In2SeBr2Cl2 (Fmmm)

This crystal was built from Tl2SeI4 (I4/mmm) by replacing Tl by In, then replacing I by Cl, then replacing 50% of the Cl by Br in an ordered pattern.

How was it computed?
The geometry is from HSE06 (our DFT code, 420 eV cutoff) under symmetry constraints. Values from r2SCAN (our DFT code), r2SCAN+SOC (our DFT code) and the machine-learned potential MACE-MPA-0 follow a separate relaxation.

Computing times, on virtual CPUs of a shared AMD EPYC server
Method | k-points | One run
HSE06 (our DFT code) | 5×5×5 | 49 s on 4 CPUs
r2SCAN (our DFT code) | 5×5×5 | 44 s on 1 CPU
r2SCAN+SOC (our DFT code) | 5×5×5 | 46 s on 2 CPUs
SCAN+rVV10 (VASP) | 5×5×5 | not given
B1WC (VASP) | 3×3×3 | not given
MACE-MPA-0 | n/a | under 1 s on 1 CPU
One run is the wall time to compute the 7-atom cell from scratch, at fixed geometry with those k-points, plus any analysis of its bands, orbitals and charges, which differs between methods. Semilocal runs correct the energies, forces and stresses of B1WC (VASP) for a coarse k-mesh, and a single run's time leaves them out.

The formation energy's elemental references include the Br2 molecule.

Where are the atoms?
Orthorhombic, Fmmm (No. 69), with a = 8.635 Å, b = 10.226 Å, c = 10.859 Å
Se 4a (0, 0, 0)
Cl 8i (0, 0, 0.2252)
Br 8h (0, 0.2538, 0)
In 8f (1/4, 1/4, 1/4)

In has 4 Br at 3.47 and 4 Cl at 3.36 Å; Se has 2 Br at 2.60 and 2 Cl at 2.45 Å.

What is known of its stability?
At 0 K, HSE06 finds a vibration that is very soft or unstable, though PBEsol in our DFT code finds no imaginary vibration at the zone centre.

What does the calculation predict?
Property | HSE06 | r2SCAN | r2SCAN+SOC | MACE-MPA-0
Band gap (eV) | 2.21 | 1.27 | 1.25 | n/a
Formation energy (eV/atom) | −0.528 | −0.611 | −0.605 | −0.641
Volume per atom (Å³) | 34.25 | 32.68 | 32.67 | 34.40
Bulk modulus (GPa) | n/a | n/a | n/a | 15
Harmonic-mean electron mass (m_e) | n/a | n/a | 0.704 | n/a
Harmonic-mean hole mass (m_e) | n/a | 0.45 | 0.45 | n/a

In HSE06 the gap is indirect. LDA in the program GPAW disagrees on the volume per atom, giving 28.39 Å³.